Ba3ScAlBi4 (Cm)

This crystal was built from Ba3Sc2Bi4 (C2/m) by replacing 50% of the Sc by Al in an ordered pattern.

How was it computed?
The geometry is from r2SCAN (VASP, 520 eV cutoff) under symmetry constraints. Single-point runs followed with the hybrid HSE06 (VASP). Values from PBEsol (VASP) and the machine-learned potential SevenNet-l3i5 follow a separate relaxation.

Computing times, on virtual CPUs of a shared Intel Xeon server
Method | k-points | One run
r2SCAN (VASP) | 7×7×7 | not given
r2SCAN (GPAW) | 7×7×7 | 28 min on 8 CPUs
PBEsol (VASP) | 7×7×7 | not given
TASK (VASP) | 7×7×7 | not given
MS0 (VASP) | 7×7×7 | not given
HSE06 (VASP) | 4×4×4 | not given
SevenNet-l3i5 | n/a | under 1 s on 1 CPU
One run is the wall time to compute the 9-atom cell from scratch, at fixed geometry with those k-points, plus any analysis of its bands, orbitals and charges, which differs between methods.

Spin-orbit coupling is left out of the properties listed below, though the crystal holds Bi.

What does the calculation predict?
Property | Method and value
Band gap (eV) | r2SCAN gives 0.37, HSE06 gives 0.47, PBEsol gives 0.00
Formation energy (eV/atom) | r2SCAN gives −0.897, PBEsol gives −0.726, SevenNet-l3i5 gives −0.696
Volume per atom (Å³) | r2SCAN gives 38.30, PBEsol gives 36.20, SevenNet-l3i5 gives 37.72
Bulk modulus (GPa) | SevenNet-l3i5 gives 28
Harmonic-mean hole mass (m_e) | r2SCAN gives 0.45

In r2SCAN the valence edge is mainly Bi p. TASK in the program VASP disagrees on the band gap, giving 0.79 eV.

What is known of its stability?
At 0 K, SevenNet-l3i5 finds a vibration that is very soft or unstable. Its r2SCAN energy of mixing from Ba3Sc2Bi4 and Ba3Al2Bi4 in the C2/m structure is −22 meV/atom.

Where are the atoms?
Monoclinic, Cm (No. 8), with a = 16.005 Å, b = 4.787 Å, c = 10.709 Å, β = 122.8°
Al 2a (0.6909, 0, 0.3560)
Sc 2a (0.3085, 0, 0.6336)
Ba 2a (0.0026, 0, 0.0121), 2a (0.6307, 0, 0.7382), 2a (0.3693, 0, 0.2687)
Bi 2a (0.8991, 0, 0.5858), 2a (0.0974, 0, 0.4043), 2a (0.6839, 0, 0.0982), 2a (0.3178, 0, 0.9031)